Ga3B3As4P2 (P3m1)

Ga3B3As4P2 was built from Al3B3As4Sb2 (P3m1; itself made from AlAs by substitution) by replacing Al by Ga, then replacing Sb by P.

We optimised the atoms and lattice with plane-wave r2SCAN in VASP, keeping the symmetry. We then ran the hybrid HSE06 (VASP) on the result. For comparison we relaxed it with PBEsol (VASP).

Computing times, on virtual CPUs of a shared Intel Xeon server
Method | k-points | One run
r2SCAN (VASP) | 10×10×2 | 3.6 min on 2 CPUs
PBEsol (VASP) | 10×10×2 | 3.1 min on 1 CPU
rSCAN (VASP) | 10×10×2 | 9.8 min on 2 CPUs
TASK (VASP) | 10×10×2 | 15 min on 2 CPUs
M06-SX (VASP) | 5×5×1 | 5.4 min on 8 CPUs
HSE06 (VASP) | 5×5×1 | 5.6 min on 8 CPUs
One run is the wall time to compute the 12-atom cell from scratch, at fixed geometry with those k-points, plus any analysis of its bands, orbitals and charges, which differs between methods.

The formation energy's elemental references include orthorhombic P.

data_Ga3B3As4P2
_symmetry_space_group_name_H-M 'P3m1'
_symmetry_Int_Tables_number 156
_cell_length_a 3.641
_cell_length_b 3.641
_cell_length_c 18.108
_cell_angle_alpha 90
_cell_angle_beta 90
_cell_angle_gamma 120
loop_
_atom_site_label
_atom_site_fract_x
_atom_site_fract_y
_atom_site_fract_z
B1 0 0 0.0159
B2 0.3333 0.6667 0.1571
B3 0 0 0.486
Ga1 0.6667 0.3333 0.3284
Ga2 0.3333 0.6667 0.6575
Ga3 0.6667 0.3333 0.8461
As1 0.6667 0.3333 0.1938
As2 0.3333 0.6667 0.523
As3 0.6667 0.3333 0.7133
As4 0 0 0.9015
P1 0.3333 0.6667 0.0494
P2 0 0 0.3779

Property | r2SCAN | HSE06 | PBEsol
Band gap (eV) | 0.32 | 0.85 | 0.03
Formation energy (eV/atom) | −0.127 | n/a | −0.034
Volume per atom (Å³) | 17.33 | n/a | 17.15
Harmonic-mean electron mass (m_e) | 0.256 | n/a | n/a
Harmonic-mean hole mass (m_e) | 0.25 | n/a | n/a

In r2SCAN the gap is nearly direct; the valence edge is mainly As p; the conduction edge is mainly B s and P s.

At 0 K, the machine-learned potential SevenNet-l3i5 finds no imaginary vibration in a supercell of 48 atoms.